Relaxed structures: Se5S

A uniaxial stress strained Se5S along [001]. Positive strain is tensile. Indices refer to the conventional cell of the ordered crystal (P1). The atoms and the rest of the lattice relaxed, so that the only stress is the imposed one.

Se5S (P1), relaxed in r2SCAN+D3(BJ) (VASP) (doubtful):
6
Lattice="-1.3142 -4.1008 -0.0625 -1.0883 2.5403 -5.8867 6.558 0.09 -0.2344" pbc="T T T"
Se 4.877 2.305 -5.434
Se -0.765 -1.091 -5.007
S 1.756 1.163 -4.624
Se 2.078 1.015 -2.419
Se 2.977 -2.255 -2.174
Se 5.592 -0.133 -1.889

Se5S (P1), relaxed in rev-vdW-DF2 (VASP):
6
Lattice="-1.2574 -3.9069 -0.0648 -1.3282 2.5076 -5.8173 6.5367 -0.0019 0.0003" pbc="T T T"
Se 4.595 2.168 -5.104
Se -0.911 -0.913 -4.91
S 1.596 1.101 -4.521
Se 1.933 0.942 -2.257
Se 2.959 -2.103 -2.001
Se 5.542 -0.239 -1.697

Se5S (P1), relaxed in LDA (CP2K):
6
Lattice="-1.208 -3.7406 -0.0461 -1.4167 2.471 -5.6799 6.3929 -0.0393 0.1155" pbc="T T T"
Se -0.962 -0.777 -4.762
Se 4.353 2.087 -4.839
S 1.49 1.063 -4.399
Se 1.818 0.897 -2.133
Se 2.893 -1.964 -1.863
Se 5.408 -0.276 -1.572

Se5S (P1), -2% uniaxial strain along [001], relaxed in r2SCAN+D3(BJ) (VASP) (doubtful):
6
Lattice="-1.3313 -4.1927 -0.072 -1.1158 2.589 -5.8889 6.4247 0.1579 -0.139" pbc="T T T"
Se 4.715 2.414 -5.345
Se -0.823 -1.117 -5.002
S 1.687 1.216 -4.59
Se 2.003 1.064 -2.386
Se 2.871 -2.271 -2.121
Se 5.464 -0.077 -1.798

Se5S (P1), -2% uniaxial strain along [001], relaxed in rev-vdW-DF2 (VASP):
6
Lattice="-1.2671 -3.9815 -0.0727 -1.3383 2.5437 -5.8204 6.4069 0.054 0.0645" pbc="T T T"
Se 4.454 2.25 -5.042
Se -0.945 -0.935 -4.911
S 1.541 1.141 -4.501
Se 1.869 0.977 -2.235
Se 2.868 -2.112 -1.967
Se 5.419 -0.192 -1.635

Se5S (P1), -2% uniaxial strain along [001], relaxed in LDA (CP2K):
6
Lattice="-1.215 -3.8074 -0.0563 -1.419 2.4967 -5.6788 6.2642 0.011 0.1641" pbc="T T T"
Se -0.985 -0.8 -4.766
Se 4.222 2.154 -4.787
S 1.441 1.094 -4.383
Se 1.757 0.923 -2.113
Se 2.807 -1.972 -1.84
Se 5.287 -0.236 -1.524

Se5S (P1), -1% uniaxial strain along [001], relaxed in r2SCAN+D3(BJ) (VASP) (doubtful):
6
Lattice="-1.3209 -4.1434 -0.0688 -1.1041 2.5615 -5.8872 6.491 0.1213 -0.1852" pbc="T T T"
Se 4.794 2.354 -5.387
Se -0.794 -1.104 -5.005
S 1.72 1.187 -4.607
Se 2.039 1.036 -2.402
Se 2.925 -2.263 -2.148
Se 5.528 -0.108 -1.842

Se5S (P1), -1% uniaxial strain along [001], relaxed in rev-vdW-DF2 (VASP):
6
Lattice="-1.2609 -3.9412 -0.0694 -1.3353 2.5239 -5.8183 6.4723 0.0239 0.0339" pbc="T T T"
Se 4.522 2.205 -5.071
Se -0.928 -0.923 -4.911
S 1.568 1.119 -4.51
Se 1.9 0.958 -2.245
Se 2.915 -2.107 -1.983
Se 5.481 -0.217 -1.664

Se5S (P1), -1% uniaxial strain along [001], relaxed in LDA (CP2K):
6
Lattice="-1.2102 -3.7714 -0.0514 -1.4198 2.483 -5.6789 6.3281 -0.016 0.1414" pbc="T T T"
Se -0.974 -0.787 -4.764
Se 4.285 2.118 -4.811
S 1.464 1.077 -4.391
Se 1.786 0.909 -2.122
Se 2.85 -1.967 -1.85
Se 5.347 -0.258 -1.546

Se5S (P1), +1% uniaxial strain along [001], relaxed in r2SCAN+D3(BJ) (VASP) (doubtful):
6
Lattice="-1.3106 -4.063 -0.0521 -1.069 2.5261 -5.8878 6.6248 0.0635 -0.2863" pbc="T T T"
Se 4.964 2.268 -5.484
Se -0.735 -1.074 -5.007
S 1.793 1.147 -4.645
Se 2.119 0.998 -2.44
Se 3.027 -2.246 -2.2
Se 5.655 -0.154 -1.937

Se5S (P1), +1% uniaxial strain along [001], relaxed in rev-vdW-DF2 (VASP):
6
Lattice="-1.2565 -3.8764 -0.058 -1.3163 2.4948 -5.8175 6.603 -0.0242 -0.0381" pbc="T T T"
Se 4.674 2.136 -5.142
Se -0.891 -0.903 -4.909
S 1.628 1.086 -4.534
Se 1.97 0.93 -2.271
Se 3.004 -2.099 -2.02
Se 5.605 -0.256 -1.733

Se5S (P1), +1% uniaxial strain along [001], relaxed in LDA (CP2K):
6
Lattice="-1.2087 -3.7149 -0.0415 -1.4141 2.4601 -5.6797 6.4552 -0.0569 0.0923" pbc="T T T"
Se 4.42 2.063 -4.863
Se -0.953 -0.769 -4.761
S 1.513 1.051 -4.406
Se 1.85 0.888 -2.142
Se 2.931 -1.961 -1.874
Se 5.465 -0.291 -1.593

Se5S (P1), +2% uniaxial strain along [001], relaxed in r2SCAN+D3(BJ) (VASP) (doubtful):
6
Lattice="-1.3103 -4.033 -0.038 -1.0477 2.5194 -5.8917 6.6865 0.0435 -0.3372" pbc="T T T"
Se 5.049 2.244 -5.535
Se -0.707 -1.058 -5.007
S 1.829 1.137 -4.667
Se 2.158 0.987 -2.462
Se 3.073 -2.238 -2.223
Se 5.713 -0.168 -1.983

Se5S (P1), +2% uniaxial strain along [001], relaxed in rev-vdW-DF2 (VASP):
6
Lattice="-1.2583 -3.8526 -0.0519 -1.3055 2.4834 -5.8171 6.6629 -0.0413 -0.0722" pbc="T T T"
Se 4.746 2.112 -5.177
Se -0.875 -0.896 -4.909
S 1.656 1.073 -4.544
Se 2.004 0.92 -2.284
Se 3.043 -2.097 -2.038
Se 5.66 -0.271 -1.765

Se5S (P1), +2% uniaxial strain along [001], relaxed in LDA (CP2K):
6
Lattice="-1.2113 -3.6949 -0.0343 -1.4053 2.4525 -5.6815 6.5131 -0.0702 0.0638" pbc="T T T"
Se 4.488 2.046 -4.895
Se -0.94 -0.763 -4.759
S 1.538 1.042 -4.415
Se 1.882 0.883 -2.154
Se 2.967 -1.959 -1.887
Se 5.519 -0.301 -1.62

Se5S (P1), +2% uniaxial strain along [001], other dimensions held, relaxed in r2SCAN+D3(BJ) (VASP) (doubtful):
6
Lattice="-1.3392 -4.101 -0.0619 -1.1158 2.5396 -5.8853 6.6889 0.0917 -0.2383" pbc="T T T"
Se 4.994 2.313 -5.436
Se -0.794 -1.099 -5.006
S 1.78 1.169 -4.627
Se 2.134 1.02 -2.422
Se 3.018 -2.269 -2.175
Se 5.695 -0.127 -1.891

Se5S (P1), +2% uniaxial strain along [001], other dimensions held, relaxed in rev-vdW-DF2 (VASP):
6
Lattice="-1.2822 -3.9061 -0.0666 -1.3561 2.505 -5.8163 6.6684 -0.0029 0.0013" pbc="T T T"
Se 4.711 2.172 -5.106
Se -0.941 -0.926 -4.909
S 1.621 1.104 -4.518
Se 1.988 0.95 -2.256
Se 3.001 -2.12 -2
Se 5.648 -0.235 -1.697

Se5S (P1), +2% uniaxial strain along [001], other dimensions held, relaxed in LDA (CP2K):
6
Lattice="-1.2329 -3.7406 -0.0476 -1.4455 2.4703 -5.6786 6.5196 -0.0391 0.1215" pbc="T T T"
Se -0.995 -0.791 -4.759
Se 4.463 2.097 -4.838
S 1.512 1.068 -4.394
Se 1.87 0.908 -2.131
Se 2.932 -1.982 -1.857
Se 5.511 -0.271 -1.567
